Relaxed structures: BeSiP2

The outermost plane of P on both faces of a (11-20) film of BeSiP2 was replaced by As or Sb. The film has 24 atoms in its cell. They relaxed, at the in-plane lattice that an earlier step gave it.

A (11-20) film of BeSiP2, about 11 Å thick (on the ordered crystal's own axes), relaxed in PBEsol (GPAW):
24
Lattice="6.2078 0.0005 0 -2.0937 5.8821 0 0 0 22.0282" pbc="T T F"
P -1.16 5.093 6.185
P 3.104 2.256 6.402
Si 2.722 0.121 6.892
Be 5.026 3.112 6.945
Be -1.873 5.872 8.204
P -0.034 2.104 8.344
Si 2.019 2.87 8.259
P 2.224 5.155 8.278
P 3.261 2.232 10.105
P -1.091 5.073 10.057
Si 0.976 5.82 10.117
Be -0.867 2.939 10.15
Si 2.023 2.879 11.911
P 2.214 5.173 11.923
Be -1.913 5.88 11.878
P -0.044 2.132 11.971
P 3.271 2.214 13.75
P -1.081 5.045 13.684
Be -0.826 2.931 13.824
Si 0.972 5.811 13.769
Be 6.073 0.171 15.083
Si 1.676 3.062 15.136
P 2.057 5.197 15.626
P -0.113 2.152 15.843

A (11-20) film of BeSiP2, about 11 Å thick (on the ordered crystal's own axes), with As for the outermost P, relaxed in PBEsol (GPAW):
24
Lattice="6.2078 0.0005 0 -2.0937 5.8821 0 0 0 22.6211" pbc="T T F"
As -1.207 5.088 6.335
P 3.103 2.259 6.694
Si 2.737 0.125 7.168
Be 5.023 3.066 7.225
Be 0.219 0.001 8.515
P -0.027 2.111 8.647
Si 2.029 2.875 8.554
P 2.226 5.162 8.576
P 3.265 2.236 10.401
P -1.084 5.075 10.352
Si 0.982 5.825 10.412
Be -0.864 2.942 10.45
Be 0.183 0.001 12.171
Si 2.029 2.884 12.209
P 2.218 5.177 12.22
P -0.037 2.134 12.269
P 3.273 2.221 14.046
P -1.074 5.052 13.974
Be -0.827 2.942 14.106
Si 0.982 5.817 14.067
Be 6.069 0.125 15.396
Si 1.69 3.066 15.453
P 2.057 5.2 15.927
As -0.16 2.147 16.287

A (11-20) film of BeSiP2, about 11 Å thick (on the ordered crystal's own axes), with Sb for the outermost P, relaxed in PBEsol (GPAW):
24
Lattice="6.2078 0.0005 0 -2.0937 5.8821 0 0 0 22.6211" pbc="T T F"
Sb -1.277 5.076 6.047
P 3.096 2.267 6.693
Si 2.758 0.132 7.144
Be 5.025 2.979 7.188
Be 0.221 0.021 8.524
Si 2.044 2.886 8.556
P 2.23 5.174 8.577
P -0.018 2.126 8.66
P -1.075 5.079 10.343
P 3.269 2.243 10.403
Si 0.991 5.833 10.409
Be -0.862 2.95 10.461
Be 0.185 0.008 12.16
Si 2.038 2.892 12.212
P 2.222 5.184 12.218
P -0.028 2.138 12.278
P 3.277 2.233 14.044
P -1.065 5.067 13.961
Be -0.826 2.962 14.097
Si 0.997 5.827 14.065
Be 6.072 0.038 15.433
Si 1.711 3.073 15.477
P 2.049 5.208 15.928
Sb -0.23 2.135 16.574
